Relaxed structures: Ba2Al

Films of Ba2Al with (10-10) faces were cut to different thicknesses. Each has the bulk's composition, and bare surfaces. The in-plane lattice was held at the bulk's, and all atoms relaxed.

The (10-10) surface of Ba2Al (P-62m), 7.6 Å film, relaxed in r2SCAN:
9
Lattice="8.971 0 0 0 5.6566 0 0 0 19.3032" pbc="T T F"
Ba 7.057 0 7.012
Ba 3.066 2.828 7.354
Al 8.841 2.828 8.191
Ba 1.083 0 9.652
Al 4.379 0 9.652
Ba 5.951 2.828 9.652
Al 8.841 2.828 11.112
Ba 3.066 2.828 11.949
Ba 7.057 0 12.291

The (10-10) surface of Ba2Al (P-62m), 7.6 Å film, relaxed in PBEsol:
9
Lattice="8.7546 0 0 0 5.4944 0 0 0 19.3032" pbc="T T F"
Ba 6.837 0 7.01
Ba 3.035 2.747 7.38
Al 8.638 2.747 8.167
Ba 1.031 0 9.652
Al 4.276 0 9.652
Ba 5.822 2.747 9.652
Al 8.638 2.747 11.136
Ba 3.035 2.747 11.923
Ba 6.837 0 12.293

The (10-10) surface of Ba2Al (P-62m), 15.2 Å film, relaxed in r2SCAN:
18
Lattice="8.971 0 0 0 5.6566 0 0 0 26.8857" pbc="T T F"
Ba 7.108 0 6.772
Ba 3.368 2.828 7.14
Al 0.023 2.828 7.852
Al 4.467 0 9.387
Ba 0.734 0 9.673
Ba 6.541 2.828 10.153
Ba 2.94 2.828 11.067
Al 8.906 2.828 12.638
Ba 6.281 0 12.946
Ba 1.795 0 13.94
Al 4.42 2.828 14.248
Ba 7.426 2.828 15.818
Ba 2.056 2.828 16.732
Ba 5.219 0 17.212
Al 8.953 0 17.499
Al 4.509 2.828 19.034
Ba 7.854 2.828 19.746
Ba 2.623 0 20.113

The (10-10) surface of Ba2Al (P-62m), 15.2 Å film, relaxed in PBEsol:
18
Lattice="8.7546 0 0 0 5.4944 0 0 0 26.8857" pbc="T T F"
Ba 6.883 0 6.994
Ba 3.287 2.747 7.311
Al 8.752 2.747 8.081
Al 4.336 0 9.543
Ba 0.654 0 9.861
Ba 6.343 2.747 10.398
Ba 2.841 2.747 11.062
Al 8.752 2.747 12.772
Ba 6.301 0 13.049
Ba 1.924 0 13.837
Al 4.375 2.747 14.114
Ba 7.219 2.747 15.824
Ba 1.966 2.747 16.488
Ba 5.031 0 17.025
Al 8.713 0 17.342
Al 4.375 2.747 18.804
Ba 7.665 2.747 19.575
Ba 2.505 0 19.891

The (10-10) surface of Ba2Al (P-62m), 22.7 Å film, relaxed in r2SCAN:
27
Lattice="8.971 0 0 0 5.6566 0 0 0 34.4682" pbc="T T F"
Ba 8.031 0 6.84
Ba 4.106 2.828 6.906
Al 0.888 2.828 8.103
Al 5.187 0 9.119
Ba 1.249 0 10.144
Ba 7.312 2.828 10.292
Ba 3.601 2.828 10.479
Al 1.128 2.828 12.714
Ba 4.754 0 12.87
Al 3.249 2.828 14.341
Ba 0.849 0 14.431
Ba 6.82 2.828 15.011
Ba 4.299 0 17.234
Al 7.712 0 17.234
Ba 1.295 2.828 17.234
Ba 6.82 2.828 19.457
Ba 0.849 0 20.037
Al 3.249 2.828 20.127
Ba 4.754 0 21.598
Al 1.128 2.828 21.754
Ba 3.601 2.828 23.989
Ba 7.312 2.828 24.176
Ba 1.249 0 24.324
Al 5.187 0 25.349
Al 0.888 2.828 26.366
Ba 8.031 0 27.628
Ba 4.106 2.828 27.562

The (10-10) surface of Ba2Al (P-62m), 22.7 Å film, relaxed in PBEsol:
27
Lattice="8.7546 0 0 0 5.4944 0 0 0 34.4682" pbc="T T F"
Ba 7.807 0 7.097
Ba 4.015 2.747 7.128
Al 0.873 2.747 8.372
Al 5.008 0 9.283
Ba 1.187 0 10.406
Ba 7.093 2.747 10.492
Ba 3.504 2.747 10.661
Al 1.011 2.747 12.783
Ba 4.763 0 12.991
Al 3.184 2.747 14.383
Ba 0.873 0 14.526
Ba 6.692 2.747 15.055
Ba 4.198 0 17.234
Al 7.549 0 17.234
Ba 1.29 2.747 17.234
Ba 6.692 2.747 19.413
Ba 0.873 0 19.943
Al 3.184 2.747 20.085
Ba 4.763 0 21.477
Al 1.011 2.747 21.685
Ba 3.504 2.747 23.808
Ba 7.093 2.747 23.977
Ba 1.187 0 24.063
Al 5.008 0 25.185
Al 0.873 2.747 26.097
Ba 4.015 2.747 27.34
Ba 7.807 0 27.371
